Crystal record: SrGdO2Br (Cmcm)

The starting structure is that of BaBiO2I (Cmcm), with Bi replaced by Gd, Ba replaced by Sr, and I replaced by Br.

Method
VASP relaxed the atoms and the lattice in PBE+U, with PBE PAW potentials (O, Br, Sr_sv, Gd), a 520 eV cutoff, Gaussian smearing of 0.05 eV, U = 6 eV on Gd f and 4×3×2 k-points along the computed cell's own vectors. The spins are collinear and spin–orbit coupling is left out, so no moment has an orbital part. An atom's moment is the part within a sphere round it, so the atoms' moments needn't add up to the cell's. In a test, a search of spin orders like the one below ended with antiparallel spins for three in four known antiferromagnets, and with parallel ones for seven in eight ferromagnets.

Computing times, on virtual CPUs of a shared Intel Xeon server
Method | k-points | Work | Runs | Total CPU time
PBE+U (VASP) | 4×3×2 | 1 cell of 20 atoms, relaxed | 11 | 13 h
A total includes any relaxation, mostly from another method's geometry, and further runs for band edges, spin states, other properties or references, whose cells and meshes can differ.

A machine-learned potential finds that the relaxed structure, once disturbed, distorts and gains about 31 meV per atom or more. The PBE+U formation energy is against the pure elements, each relaxed by the same method. It includes the fitted corrections of Wang et al. (2021) that the Materials Project uses: −0.687 eV for each O and −0.534 eV for each Br. In a test on known compounds, such values lay typically 0.05 eV per atom from measured enthalpies, and over 0.18 in one case of ten. It doesn't show whether the crystal is stable against other compounds.

Structure
The crystal is orthorhombic (Cmcm). Its 20-atom cell in extended XYZ format, in Å:
20
Lattice="0 0 5.8 2.9406 -6.6197 0 8.8218 6.6197 0" pbc="T T T"
O 4.502 0 0
O 1.38 0 0
O 1.38 0 2.9
O 4.502 0 2.9
O 10.383 0 0
O 7.261 0 0
O 7.261 0 2.9
O 10.383 0 2.9
Br 5.881 -3.344 1.45
Br 2.941 -3.276 4.35
Br 8.822 3.276 1.45
Br 5.881 3.344 4.35
Sr 2.941 -1.185 1.45
Sr 2.941 1.185 4.35
Sr 8.822 -1.185 1.45
Sr 8.822 1.185 4.35
Gd 5.881 -0.958 4.35
Gd 2.941 -5.662 1.45
Gd 8.822 5.662 4.35
Gd 5.881 0.958 1.45

Spin moments in μB, in the same order of atoms:
PBE+U: 0.00 0.00 0.00 0.00 0.00 0.00 0.00 0.00 0.00 0.00 0.00 0.00 0.00 0.00 0.00 0.00 6.84 6.84 −6.84 −6.84

Results
Property | Method and value
Net spin moment of the 20-atom cell | PBE+U gives 0.00 μB
Formation energy | PBE+U gives −3.220 eV/atom
Volume | PBE+U gives 22.58 Å³ per atom

In PBE+U the state given has antiparallel spins that cancel, and a gap at the computed k-points. Its spins started with sizes of 7 μB on Gd. The cell was doubled to hold this order. The crystal was first relaxed from a start with parallel spins, and two other patterns of signs were then tried at that geometry. The lower lay 2 meV per atom of Gd below the first state, so it was relaxed in its turn and is the one given. The first had parallel spins, with a net moment of 28.00 μB for this cell. So small a difference leaves the true order open. The relaxation kept the symmetry of the atoms and their starting spins. Any distortions of under 0.02 Å were then averaged out.